Relaxed structures: BaPdTe

In BaPdTe, one Ba atom in 8 was replaced by Sr or Y. All runs used one cell of 24 atoms, in which the atoms and the lattice relaxed.

BaPdTe (P63/mmc), relaxed in r2SCAN:
{"group": "P6_3/mmc", "cell": {"a": 4.726, "c": 9.123}, "sites": [["Ba", "2a", 0, 0, 0], ["Pd", "2d", "1/3", "2/3", 0.75], ["Te", "2c", "1/3", "2/3", 0.25]]}

BaPdTe (P63/mmc), relaxed in PBEsol:
{"group": "P6_3/mmc", "cell": {"a": 4.649, "c": 9.017}, "sites": [["Ba", "2a", 0, 0, 0], ["Pd", "2c", "1/3", "2/3", 0.25], ["Te", "2d", "1/3", "2/3", 0.75]]}

BaPdTe (P63/mmc), relaxed in r2SCAN+D3(BJ):
{"group": "P6_3/mmc", "cell": {"a": 4.704, "c": 9.012}, "sites": [["Ba", "2a", 0, 0, 0], ["Pd", "2c", "1/3", "2/3", 0.25], ["Te", "2d", "1/3", "2/3", 0.75]]}

BaPdTe (P63/mmc), relaxed in HSE06:
{"group": "P6_3/mmc", "cell": {"a": 4.724, "c": 9.1}, "sites": [["Ba", "2a", 0, 0, 0], ["Pd", "2d", "1/3", "2/3", 0.75], ["Te", "2c", "1/3", "2/3", 0.25]]}

BaPdTe (P63/mmc), relaxed in HISS:
{"group": "P6_3/mmc", "cell": {"a": 4.729, "c": 9.07}, "sites": [["Ba", "2a", 0, 0, 0], ["Pd", "2c", "1/3", "2/3", 0.25], ["Te", "2d", "1/3", "2/3", 0.75]]}

Sr substituting for Ba in BaPdTe (P63/mmc), 1 in 8, relaxed in r2SCAN:
{"group": "P-3m1", "cell": {"a": 9.437, "c": 9.05}, "sites": [["Ba", "1b", 0, 0, 0.5], ["Ba", "3e", 0, 0.5, 0], ["Ba", "3f", 0, 0.5, 0.5], ["Pd", "2d", "1/3", "2/3", 0.2482], ["Pd", "6i", 0.1662, 0.3323, 0.7535], ["Sr", "1a", 0, 0, 0], ["Te", "2d", "1/3", "2/3", 0.7487], ["Te", "6i", 0.1655, 0.331, 0.2464]]}

Sr substituting for Ba in BaPdTe (P63/mmc), 1 in 8, relaxed in PBEsol:
{"group": "P-3m1", "cell": {"a": 9.286, "c": 8.945}, "sites": [["Ba", "1b", 0, 0, 0.5], ["Ba", "3e", 0, 0.5, 0], ["Ba", "3f", 0, 0.5, 0.5], ["Pd", "2d", "1/3", "2/3", 0.2493], ["Pd", "6i", 0.1663, 0.3326, 0.7537], ["Sr", "1a", 0, 0, 0], ["Te", "2d", "1/3", "2/3", 0.7488], ["Te", "6i", 0.1657, 0.3314, 0.2466]]}

Sr substituting for Ba in BaPdTe (P63/mmc), 1 in 8, relaxed in r2SCAN+D3(BJ):
{"group": "P-3m1", "cell": {"a": 9.392, "c": 8.939}, "sites": [["Ba", "1b", 0, 0, 0.5], ["Ba", "3e", 0, 0.5, 0], ["Ba", "3f", 0, 0.5, 0.5], ["Pd", "2d", "1/3", "2/3", 0.7518], ["Pd", "6i", 0.1662, 0.3324, 0.2464], ["Sr", "1a", 0, 0, 0], ["Te", "2d", "1/3", "2/3", 0.2513], ["Te", "6i", 0.1654, 0.3309, 0.7537]]}

Sr substituting for Ba in BaPdTe (P63/mmc), 1 in 8, relaxed in HSE06:
{"group": "P-3m1", "cell": {"a": 9.429, "c": 9.033}, "sites": [["Ba", "1b", 0, 0, 0.5], ["Ba", "3e", 0, 0.5, 0], ["Ba", "3f", 0, 0.5, 0.5], ["Pd", "2d", "1/3", "2/3", 0.2483], ["Pd", "6i", 0.1661, 0.3322, 0.7536], ["Sr", "1a", 0, 0, 0], ["Te", "2d", "1/3", "2/3", 0.7488], ["Te", "6i", 0.1656, 0.3312, 0.2466]]}

Sr substituting for Ba in BaPdTe (P63/mmc), 1 in 8, relaxed in HISS:
{"group": "P-3m1", "cell": {"a": 9.44, "c": 9.003}, "sites": [["Ba", "1b", 0, 0, 0.5], ["Ba", "3e", 0, 0.5, 0], ["Ba", "3f", 0, 0.5, 0.5], ["Pd", "2d", "1/3", "2/3", 0.7518], ["Pd", "6i", 0.1661, 0.3323, 0.2465], ["Sr", "1a", 0, 0, 0], ["Te", "2d", "1/3", "2/3", 0.2512], ["Te", "6i", 0.1656, 0.3311, 0.7534]]}

Y substituting for Ba in BaPdTe (P63/mmc), 1 in 8, relaxed in r2SCAN:
{"group": "P-3m1", "cell": {"a": 9.39, "c": 8.98}, "sites": [["Ba", "1b", 0, 0, 0.5], ["Ba", "3e", 0, 0.5, 0], ["Ba", "3f", 0, 0.5, 0.5], ["Pd", "2d", "1/3", "2/3", 0.7533], ["Pd", "6i", 0.163, 0.3261, 0.2314], ["Te", "2d", "1/3", "2/3", 0.2532], ["Te", "6i", 0.1643, 0.3286, 0.7586], ["Y", "1a", 0, 0, 0]]}

Y substituting for Ba in BaPdTe (P63/mmc), 1 in 8, relaxed in PBEsol:
{"group": "P-3m1", "cell": {"a": 9.261, "c": 8.829}, "sites": [["Ba", "1b", 0, 0, 0.5], ["Ba", "3e", 0, 0.5, 0], ["Ba", "3f", 0, 0.5, 0.5], ["Pd", "2d", "1/3", "2/3", 0.2462], ["Pd", "6i", 0.1643, 0.3285, 0.7676], ["Te", "2d", "1/3", "2/3", 0.7463], ["Te", "6i", 0.1643, 0.3287, 0.241], ["Y", "1a", 0, 0, 0]]}

Y substituting for Ba in BaPdTe (P63/mmc), 1 in 8, relaxed in r2SCAN+D3(BJ):
{"group": "P-3m1", "cell": {"a": 9.347, "c": 8.866}, "sites": [["Ba", "1b", 0, 0, 0.5], ["Ba", "3e", 0, 0.5, 0], ["Ba", "3f", 0, 0.5, 0.5], ["Pd", "2d", "1/3", "2/3", 0.7532], ["Pd", "6i", 0.1633, 0.3266, 0.2314], ["Te", "2d", "1/3", "2/3", 0.2535], ["Te", "6i", 0.1643, 0.3286, 0.7585], ["Y", "1a", 0, 0, 0]]}

Y substituting for Ba in BaPdTe (P63/mmc), 1 in 8, relaxed in HSE06:
{"group": "P-3m1", "cell": {"a": 9.382, "c": 8.95}, "sites": [["Ba", "1b", 0, 0, 0.5], ["Ba", "3e", 0, 0.5, 0], ["Ba", "3f", 0, 0.5, 0.5], ["Pd", "2d", "1/3", "2/3", 0.7522], ["Pd", "6i", 0.163, 0.326, 0.2315], ["Te", "2d", "1/3", "2/3", 0.2534], ["Te", "6i", 0.1644, 0.3287, 0.7593], ["Y", "1a", 0, 0, 0]]}
